Crystal record: CaMg3O2S2 (C2)

This crystal was built from Zn2OS (I-42d) by replacing 75% of the Zn by Mg in an ordered pattern, then replacing Zn by Ca.

The geometry is from r2SCAN (our DFT code, 500 eV cutoff) under symmetry constraints. Single-point runs followed with the hybrid HSE06 (our DFT code). Values from PBEsol (our DFT code) follow a separate relaxation.

Computing times, on virtual CPUs of a shared AMD EPYC server
Method | k-points | One run
r2SCAN (our DFT code) | 7×7×7 | 1.7 min on 1 CPU
PBEsol (our DFT code) | 7×7×7 | 64 s on 1 CPU
r2SCAN-L (VASP) | 7×7×7 | not given
r2SCAN+rVV10 (our DFT code) | 7×7×7 | 50 s on 1 CPU
HSE06 (our DFT code) | 4×4×4 | 88 s on 1 CPU
DSH (our DFT code) | 4×4×4 | 2 min on 1 CPU
One run is the wall time to compute the 8-atom cell from scratch, at fixed geometry with those k-points, plus any analysis of its bands, orbitals and charges, which differs between methods. One run of DSH (our DFT code) leaves out the run for its permittivity.

The cell's proportions changed by 45% as it relaxed. The formation energy's elemental references include the S8 molecule.

Band gap (eV): r2SCAN gives 3.28, HSE06 gives 3.69, PBEsol gives 2.54
Formation energy (eV/atom): r2SCAN gives −2.280, PBEsol gives −2.083
Volume per atom (Å³): r2SCAN gives 16.83, PBEsol gives 16.49
Mean static permittivity: r2SCAN gives 10.3, PBEsol gives 11.7
Harmonic-mean electron mass (m_e): r2SCAN gives 0.308, PBEsol gives 0.280
Harmonic-mean hole mass (m_e): r2SCAN gives 2.64, PBEsol gives 2.27

In r2SCAN the gap is indirect; the valence edge is mainly S p; the conduction edge is mainly Mg s and S s. Local-orbital PBEsol in the program CP2K has no result, as it failed a test of convergence.

At 0 K, r2SCAN finds no imaginary vibration at the zone centre, though PBEsol finds almost no stiffness against one strain.

Monoclinic, C2 (No. 5), with a = 9.526 Å, b = 5.744 Å, c = 5.841 Å, β = 122.6°
O 4c (0.360, 0.363, 0.087)
S 4c (0.136, 0.405, 0.369)
Ca 2b (0, 0.049, 1/2)
Mg 4c (0.251, 0.115, 0.182), 2a (0, 0.685, 0)

Ca has 2 O at 2.30 and 2 S at 2.74 Å; Mg has 2 O at 1.95 to 2.01 and 2 S at 2.43 to 2.54 Å.